Relaxed structures: Cu3Au

One point defect at a time was put into Cu3Au: Au-on-Cu antisite; Au vacancy. The perfect cell has 32 atoms. Its lattice was held, and the atoms relaxed.

A neutral Au-on-Cu antisite in Cu3Au (Pm-3m), 32-atom cell, relaxed in r2SCAN (VASP):
{"group": "P4/mmm", "cell": {"a": 7.473, "c": 7.473}, "sites": [["Au", "1a", 0, 0, 0], ["Au", "4j", 0.2579, 0.2579, 0], ["Au", "4k", 0.2489, 0.2489, 0.5], ["Cu", "1b", 0, 0, 0.5], ["Cu", "1c", 0.5, 0.5, 0], ["Cu", "1d", 0.5, 0.5, 0.5], ["Cu", "2e", 0, 0.5, 0.5], ["Cu", "2f", 0, 0.5, 0], ["Cu", "8s", 0, 0.2573, 0.2512], ["Cu", "8t", 0.2504, 0.5, 0.2535]]}

A neutral Au vacancy in Cu3Au (Pm-3m), 32-atom cell, relaxed in r2SCAN (VASP):
{"group": "Pm-3m", "cell": {"a": 7.473}, "sites": [["Au", "1b", 0.5, 0.5, 0.5], ["Au", "3c", 0, 0.5, 0.5], ["Au", "3d", 0, 0, 0.5], ["Cu", "12i", 0, 0.2429, 0.2429], ["Cu", "12j", 0.2492, 0.2492, 0.5]]}
